Relaxed structures: Cd2ZnS3

In Cd2ZnS3, one S atom in 15 (next to 2 Cd and 2 Zn) was replaced by P, As or I. All runs used one cell of 30 atoms, in which the atoms and the lattice relaxed.

Cd2ZnS3 (Imm2), relaxed in r2SCAN:
{"group": "Imm2", "cell": {"a": 4.013, "b": 12.118, "c": 5.744}, "sites": [["Cd", "4d", 0, 0.1632, 0.0019], ["S", "2a", 0, 0, 0.2799], ["S", "4d", 0, 0.3422, 0.2329], ["Zn", "2b", 0, 0.5, 0.0006]]}

P substituting for S (next to 2 Cd and 2 Zn) in Cd2ZnS3 (Imm2), 1 in 15, spin-polarized, relaxed in r2SCAN:
30
Lattice="-6.0436 5.9915 -2.9004 6.0436 5.9915 2.9004 8.0574 0 -5.7989" pbc="T T T"
S 4.056 4.102 -7.139
S 4.056 7.881 -7.139
Zn -0.001 5.991 -5.782
Zn 4.036 5.991 -5.775
Cd 8.064 1.882 -5.729
Cd 8.064 10.101 -5.729
S 10.053 5.991 -4.567
S -1.999 5.991 -4.529
S 2.012 5.991 -4.524
S 6.048 5.991 -4.527
S 6.028 1.893 -4.239
S 6.028 10.09 -4.239
Cd -2.009 4.033 -2.913
Cd 1.991 4.02 -2.915
Cd 6.04 4.047 -2.886
Cd 10.089 4.059 -2.921
Cd 6.04 7.936 -2.886
Cd 10.089 7.924 -2.921
Cd -2.009 7.95 -2.913
Cd 1.991 7.963 -2.915
S 4.003 4.093 -1.385
S 8.078 4.103 -1.387
S 4.003 7.889 -1.385
S 8.078 7.88 -1.387
S -0.008 4.046 -1.342
S -0.008 7.937 -1.342
Zn -0.013 5.991 -0.009
Zn 4.045 5.991 -0.009
Zn 8.047 5.991 0.005
P 6.042 5.991 1.199

P substituting for S (next to 2 Cd and 2 Zn) in Cd2ZnS3 (Imm2), 1 in 15, spin-polarized, relaxed in PBE (doubtful):
30
Lattice="-6.092 6.081 -2.918 6.092 6.081 2.918 8.1061 0 -5.8011" pbc="T T T"
S 4.051 4.149 -7.156
S 4.051 8.013 -7.156
Zn 0 6.081 -5.818
Zn 4.053 6.081 -5.81
Zn 8.096 6.081 -5.796
S -2.02 6.081 -4.537
S 2.021 6.081 -4.529
S 6.074 6.081 -4.514
S 10.119 6.081 -4.529
S 6.085 1.928 -4.249
S 6.085 10.234 -4.249
Cd -2.036 4.09 -2.92
Cd 2.006 4.084 -2.922
Cd 6.077 4.099 -2.885
Cd 10.162 4.109 -2.896
Cd -2.036 8.072 -2.92
Cd 2.006 8.078 -2.922
Cd 6.077 8.063 -2.885
Cd 10.162 8.053 -2.896
S -0.012 4.154 -1.357
S 4.027 4.153 -1.372
S 8.124 4.167 -1.362
S -0.012 8.008 -1.357
S 4.027 8.009 -1.372
S 8.124 7.995 -1.362
Cd 0.016 1.93 -0.018
Zn 4.093 6.081 0.025
Zn 8.101 6.081 0.049
Cd 0.016 10.232 -0.018
P 6.081 6.081 1.263

As substituting for S (next to 2 Cd and 2 Zn) in Cd2ZnS3 (Imm2), 1 in 15, relaxed in r2SCAN:
30
Lattice="-6.0656 6.0166 -2.9086 6.0656 6.0166 2.9086 8.068 0 -5.776" pbc="T T T"
S 4.051 4.107 -7.114
S 4.051 7.926 -7.114
Zn 0.021 6.017 -5.787
Zn 4.037 6.017 -5.774
Zn 8.037 6.017 -5.774
Cd 8.09 1.96 -5.727
Cd 8.09 10.073 -5.727
S -1.979 6.017 -4.526
S 2.02 6.017 -4.518
S 6.039 6.017 -4.502
S 10.037 6.017 -4.518
S 6.05 1.91 -4.212
S 6.05 10.123 -4.212
Cd -2.031 4.045 -2.916
Cd 1.987 4.034 -2.922
Cd 6.042 4.069 -2.861
Cd 10.132 4.072 -2.881
Cd -2.031 7.988 -2.916
Cd 1.987 8 -2.922
Cd 6.042 7.964 -2.861
Cd 10.132 7.961 -2.881
S -0.017 4.112 -1.359
S 3.99 4.106 -1.38
S 8.095 4.126 -1.373
S -0.017 7.921 -1.359
S 3.99 7.927 -1.38
S 8.095 7.907 -1.373
Zn 3.989 6.017 -0.006
Zn 8.145 6.017 0.021
As 6.05 6.017 1.237

As substituting for S (next to 2 Cd and 2 Zn) in Cd2ZnS3 (Imm2), 1 in 15, relaxed in PBE:
30
Lattice="-6.1274 6.0768 -2.9291 6.1274 6.0768 2.9291 8.1517 0 -5.8199" pbc="T T T"
S 4.094 4.146 -7.172
S 4.094 8.008 -7.172
Cd 8.172 1.98 -5.771
Zn 0.02 6.077 -5.831
Zn 4.08 6.077 -5.82
Zn 8.122 6.077 -5.818
Cd 8.172 10.173 -5.771
S -2 6.077 -4.553
S 2.041 6.077 -4.547
S 6.103 6.077 -4.53
S 10.142 6.077 -4.543
S 6.111 1.931 -4.25
S 6.111 10.223 -4.25
Cd -2.049 4.085 -2.933
Cd 2.012 4.075 -2.94
Cd 6.104 4.106 -2.884
Cd 10.23 4.108 -2.901
Cd 6.104 8.047 -2.884
Cd 10.23 8.046 -2.901
Cd -2.049 8.068 -2.933
Cd 2.012 8.079 -2.94
S 4.034 4.143 -1.392
S -0.014 4.152 -1.372
S 8.175 4.161 -1.386
S -0.014 8.002 -1.372
S 4.034 8.011 -1.392
S 8.175 7.992 -1.386
Zn 4.025 6.077 -0.009
Zn 8.233 6.077 0.016
As 6.112 6.077 1.245

I substituting for S (next to 2 Cd and 2 Zn) in Cd2ZnS3 (Imm2), 1 in 15, relaxed in r2SCAN:
30
Lattice="-6.1365 6.1285 -2.9069 6.1365 6.1285 2.9069 8.1833 0 -5.8165" pbc="T T T"
S 4.149 4.199 -7.146
S 4.149 8.058 -7.146
Zn 0.084 6.129 -5.794
Zn 4.092 6.129 -5.796
Zn 8.11 6.129 -5.849
Cd 8.185 2.321 -5.558
Cd 8.185 9.936 -5.558
S -1.943 6.129 -4.525
S 2.079 6.129 -4.535
S 6.119 6.129 -4.547
S 10.115 6.129 -4.528
S 6.108 1.949 -4.199
S 6.108 10.308 -4.199
Cd 2.024 4.102 -2.96
Cd 2.024 8.155 -2.96
Cd -2.05 4.113 -2.929
Cd 10.284 4.114 -2.923
Cd 6.111 4.176 -2.898
Cd -2.05 8.144 -2.929
Cd 6.111 8.081 -2.898
Cd 10.284 8.143 -2.923
S -0.004 4.221 -1.392
S 4.042 4.183 -1.393
S 8.208 4.192 -1.417
S -0.004 8.036 -1.392
S 4.042 8.074 -1.393
S 8.208 8.065 -1.417
Zn 3.673 6.129 -0.225
Zn 8.586 6.129 -0.231
I 6.132 6.129 1.32

I substituting for S (next to 2 Cd and 2 Zn) in Cd2ZnS3 (Imm2), 1 in 15, relaxed in PBE:
30
Lattice="-6.2004 6.183 -2.93 6.2004 6.183 2.93 8.2685 0 -5.8625" pbc="T T T"
S 4.187 4.231 -7.208
S 4.187 8.134 -7.208
Zn 8.197 6.183 -5.892
Zn 0.085 6.183 -5.844
Zn 4.13 6.183 -5.843
Cd 8.269 2.33 -5.611
Cd 8.269 10.036 -5.611
S -1.962 6.183 -4.557
S 2.096 6.183 -4.563
S 6.181 6.183 -4.577
S 10.225 6.183 -4.557
S 6.176 1.972 -4.24
S 6.176 10.394 -4.24
Cd 2.047 4.138 -2.976
Cd 2.047 8.228 -2.976
Cd -2.073 4.148 -2.946
Cd 10.388 4.147 -2.942
Cd 6.177 4.212 -2.919
Cd -2.073 8.218 -2.946
Cd 6.177 8.154 -2.919
Cd 10.388 8.219 -2.942
S 4.087 4.215 -1.407
S 8.294 4.225 -1.429
S -0.005 4.254 -1.403
S -0.005 8.112 -1.403
S 8.294 8.141 -1.429
S 4.087 8.15 -1.407
Zn 3.716 6.183 -0.225
Zn 8.674 6.183 -0.231
I 6.197 6.183 1.322
